Sn3Ge4SeTe6 (Cm)

The starting structure is that of GeTe (Fm-3m), with 3/7 of the Ge replaced by Sn and 1/7 of the Te replaced by Se in one ordered arrangement.

Structure relaxed by r2SCAN in the program VASP. Also run on that structure: the hybrid HSE06 (VASP). Relaxed separately: PBEsol (VASP).

Computing times, on virtual CPUs of a shared Intel Xeon server
Method | k-points | One run
r2SCAN (VASP) | 7×7×1 | not given
r2SCAN (GPAW) | 7×7×1 | 12 min on 8 CPUs
PBEsol (VASP) | 7×7×1 | not given
TASK (GPAW) | 7×7×1 | 2.9 min on 6 CPUs
HSE06 (VASP) | 4×4×1 | not given
One run is the wall time to compute the 14-atom cell from scratch, at fixed geometry with those k-points, plus any analysis of its bands, orbitals and charges, which differs between methods.

Spin-orbit coupling is left out of the properties listed below, though the crystal holds Te.

The crystal is monoclinic (Cm). Its primitive cell in POSCAR format:
Sn3Ge4SeTe6
1.0
-2.1399 3.9255 0.0437
2.1399 3.9255 0.0437
0 -3.3481 -24.6305
Ge Se Sn Te
4 1 3 6
Direct
0.0347 0.0347 0.0091
0.7527 0.7527 0.1463
0.4659 0.4659 0.2839
0.1785 0.1785 0.4219
0.4634 0.4634 0.4898
0.8549 0.8549 0.5524
0.5685 0.5685 0.7077
0.2935 0.2935 0.8629
0.345 0.345 0.0814
0.0596 0.0596 0.2193
0.7716 0.7716 0.3574
0.1823 0.1823 0.6348
0.9028 0.9028 0.7894
0.6266 0.6266 0.9438

Property | r2SCAN | HSE06 | PBEsol
Band gap (eV) | 0.45 | 0.57 | 0.19
Formation energy (eV/atom) | −0.145 | n/a | −0.191
Volume per atom (Å³) | 29.51 | n/a | 27.64
Harmonic-mean electron mass (m_e) | 0.234 | n/a | n/a
Harmonic-mean hole mass (m_e) | 0.29 | n/a | n/a

In r2SCAN the gap is nearly direct.

At 0 K, the machine-learned potential PET-MAD-S 1.6 finds no imaginary vibration in a supercell of 56 atoms.